Trigonal ScGe2BiSe5 from first principles

The starting structure is that of Ge2InSbTe5 (P3m1), with In replaced by Sc and Te replaced by Se and Sb replaced by Bi.

How was it computed?
We optimised the atoms and lattice with plane-wave rev-vdW-DF2 in VASP, keeping the symmetry.

Computing times, on virtual CPUs of a shared server
Method | k-points | One run
rev-vdW-DF2 (VASP) | 9×9×2 | 3 min on 6 CPUs
r2SCAN (VASP) | 9×9×2 | 11 min on 1 CPU
One run is the wall time to compute the 9-atom cell from scratch, at fixed geometry with those k-points, plus any analysis of its bands, orbitals and charges, which differs between methods.

The density of states is a broadened average over interpolated bands, and can be 20% or more from the value at the Fermi level itself. A review of the runs doubts the density of states, as the average over energy may be far from the value at the Fermi level itself, and can even change the other way.

Where are the atoms?
data_ScGe2BiSe5
_symmetry_space_group_name_H-M 'P3m1'
_symmetry_Int_Tables_number 156
_cell_length_a 3.905
_cell_length_b 3.905
_cell_length_c 17.136
_cell_angle_alpha 90
_cell_angle_beta 90
_cell_angle_gamma 120
loop_
_atom_site_label
_atom_site_fract_x
_atom_site_fract_y
_atom_site_fract_z
Sc1 0.3333 0.6667 0.114
Ge1 0 0 0.3411
Ge2 0 0 0.656
Se1 0.3333 0.6667 0.42
Se2 0.6667 0.3333 0.5789
Se3 0 0 0.0175
Se4 0.3333 0.6667 0.7882
Se5 0.6667 0.3333 0.1957
Bi1 0.6667 0.3333 0.8885

What does the calculation predict?
Formation energy (eV/atom): rev-vdW-DF2 gives −0.643
Volume per atom (Å³): rev-vdW-DF2 gives 25.14
Density of states at E_F (states/eV per atom): rev-vdW-DF2 gives 0.22

It has no band gap in rev-vdW-DF2, and the states at the Fermi level are mainly Se p and Bi p.